Relaxed structures: HfTiN

Films of HfTiN with (100) faces were cut to different thicknesses. Each has the bulk's composition, and bare surfaces. Indices refer to the conventional cell of the ordered crystal (Cmmm). The in-plane lattice was held at the bulk's, and all atoms relaxed.

The (100) surface of HfTiN (Cmmm), 3.5 Å film, relaxed in PBEsol:
6
Lattice="7.491 0 0 0 3.1223 0 0 0 15.7607" pbc="T T F"
Ti 0 0 6.607
N 3.745 0 7.88
N 0 1.561 7.88
Hf 2.237 1.561 7.88
Hf 5.253 1.561 7.88
Ti 0 0 9.154

The (100) surface of HfTiN (Cmmm), 6.9 Å film, relaxed in PBEsol:
12
Lattice="7.491 0 0 0 3.1223 0 0 0 19.2347" pbc="T T F"
Ti 0 0 6.63
N 3.745 0 7.828
N 0 1.561 7.859
Hf 2.226 1.561 7.906
Hf 5.265 1.561 7.906
Ti 0 0 9.251
Ti 3.745 0 9.984
Hf 1.519 1.561 11.329
Hf 5.971 1.561 11.329
N 0 0 11.407
N 3.745 1.561 11.376
Ti 3.745 0 12.605

The (100) surface of HfTiN (Cmmm), 13.9 Å film, relaxed in PBEsol:
24
Lattice="7.491 0 0 0 3.1223 0 0 0 26.1826" pbc="T T F"
Ti 0 0 6.633
N 3.745 0 7.809
N 0 1.561 7.882
Hf 2.226 1.561 7.893
Hf 5.265 1.561 7.893
Ti 0 0 9.268
Ti 3.745 0 9.987
Hf 1.562 1.561 11.348
Hf 5.929 1.561 11.348
N 0 0 11.352
N 3.745 1.561 11.365
Ti 3.745 0 12.734
Ti 0 0 13.448
N 3.745 0 14.831
N 0 1.561 14.818
Hf 2.183 1.561 14.835
Hf 5.308 1.561 14.835
Ti 0 0 16.195
Ti 3.745 0 16.914
Hf 1.519 1.561 18.29
N 3.745 1.561 18.301
Hf 5.971 1.561 18.29
N 0 0 18.374
Ti 3.745 0 19.549
